Relaxed structures: BaMgGa3

In BaMgGa3, a fraction x of the Mg atoms was replaced by Cd. Every composition used one cell of 10 atoms with 2 of these sites, and the atoms and the lattice relaxed.

BaMgGa3 (F222), relaxed in r2SCAN (our DFT code):
{"group": "F222", "cell": {"a": 6.413, "b": 6.415, "c": 11.505}, "sites": [["Ba", "4a", 0, 0, 0], ["Ga", "4d", 0.25, 0.25, 0.75], ["Ga", "8g", 0, 0, 0.3855], ["Mg", "4c", 0.25, 0.25, 0.25]]}

BaMgGa3 (F222), relaxed in PBEsol (our DFT code):
{"group": "F222", "cell": {"a": 6.351, "b": 6.355, "c": 11.399}, "sites": [["Ba", "4a", 0, 0, 0], ["Ga", "4d", 0.25, 0.25, 0.75], ["Ga", "8g", 0, 0, 0.3864], ["Mg", "4c", 0.25, 0.25, 0.25]]}

BaMgGa3 (F222), relaxed in LDA (GPAW):
{"group": "F222", "cell": {"a": 6.299, "b": 6.305, "c": 11.261}, "sites": [["Ba", "4a", 0, 0, 0], ["Ga", "4d", 0.25, 0.25, 0.75], ["Ga", "8g", 0, 0, 0.3859], ["Mg", "4c", 0.25, 0.25, 0.25]]}

BaMgGa3 (F222), relaxed in OFR2 (VASP):
{"group": "F222", "cell": {"a": 6.335, "b": 6.341, "c": 11.366}, "sites": [["Ba", "4a", 0, 0, 0], ["Ga", "4d", 0.25, 0.25, 0.75], ["Ga", "8g", 0, 0, 0.3858], ["Mg", "4c", 0.25, 0.25, 0.25]]}

BaMgGa3 (F222), relaxed in HSE06 (our DFT code):
{"group": "F222", "cell": {"a": 6.429, "b": 6.43, "c": 11.56}, "sites": [["Ba", "4a", 0, 0, 0], ["Ga", "4d", 0.25, 0.25, 0.75], ["Ga", "8g", 0, 0, 0.3862], ["Mg", "4c", 0.25, 0.25, 0.25]]}

Ba2MgCdGa6 (C222), relaxed in PBEsol (our DFT code):
{"group": "C222", "cell": {"a": 6.404, "b": 11.177, "c": 6.41}, "sites": [["Ba", "4k", 0.25, 0.25, 0.7486], ["Cd", "2c", 0, 0.5, 0.5], ["Ga", "2b", 0, 0.5, 0], ["Ga", "2d", 0, 0, 0.5], ["Ga", "8l", 0.2491, 0.3652, 0.2513], ["Mg", "2a", 0, 0, 0]]}

Ba2MgCdGa6 (C222), relaxed in LDA (GPAW):
{"group": "C222", "cell": {"a": 6.339, "b": 11.071, "c": 6.34}, "sites": [["Ba", "4k", 0.25, 0.25, 0.7488], ["Cd", "2c", 0, 0.5, 0.5], ["Ga", "2b", 0, 0.5, 0], ["Ga", "2d", 0, 0, 0.5], ["Ga", "8l", 0.2485, 0.3656, 0.2521], ["Mg", "2a", 0, 0, 0]]}

Ba2MgCdGa6 (C222), relaxed in OFR2 (VASP):
{"group": "C222", "cell": {"a": 6.379, "b": 11.254, "c": 6.373}, "sites": [["Ba", "4k", 0.25, 0.25, 0.7482], ["Cd", "2c", 0, 0.5, 0.5], ["Ga", "2b", 0, 0.5, 0], ["Ga", "2d", 0, 0, 0.5], ["Ga", "8l", 0.2499, 0.3647, 0.2505], ["Mg", "2a", 0, 0, 0]]}

Ba2MgCdGa6 (C222), relaxed in HSE06 (our DFT code):
{"group": "C222", "cell": {"a": 6.454, "b": 11.474, "c": 6.455}, "sites": [["Ba", "4k", 0.25, 0.25, 0.7486], ["Cd", "2c", 0, 0.5, 0.5], ["Ga", "2b", 0, 0.5, 0], ["Ga", "2d", 0, 0, 0.5], ["Ga", "8l", 0.2499, 0.1358, 0.2504], ["Mg", "2a", 0, 0, 0]]}

BaCdGa3 (F222), relaxed in r2SCAN (our DFT code):
{"group": "F222", "cell": {"a": 6.524, "b": 6.544, "c": 11.107}, "sites": [["Ba", "4a", 0, 0, 0], ["Cd", "4d", 0.25, 0.25, 0.75], ["Ga", "4c", 0.25, 0.25, 0.25], ["Ga", "8g", 0, 0, 0.3833]]}

BaCdGa3 (F222), relaxed in PBEsol (our DFT code):
{"group": "F222", "cell": {"a": 6.452, "b": 6.471, "c": 10.987}, "sites": [["Ba", "4a", 0, 0, 0], ["Cd", "4d", 0.25, 0.25, 0.75], ["Ga", "4c", 0.25, 0.25, 0.25], ["Ga", "8g", 0, 0, 0.3835]]}

BaCdGa3 (F222), relaxed in LDA (GPAW):
{"group": "F222", "cell": {"a": 6.374, "b": 6.384, "c": 10.897}, "sites": [["Ba", "4a", 0, 0, 0], ["Cd", "4d", 0.25, 0.25, 0.75], ["Ga", "4c", 0.25, 0.25, 0.25], ["Ga", "8g", 0, 0, 0.3831]]}

BaCdGa3 (F222), relaxed in HSE06 (our DFT code):
{"group": "F222", "cell": {"a": 6.526, "b": 6.547, "c": 11.221}, "sites": [["Ba", "4a", 0, 0, 0], ["Cd", "4d", 0.25, 0.25, 0.75], ["Ga", "4c", 0.25, 0.25, 0.25], ["Ga", "8g", 0, 0, 0.3841]]}
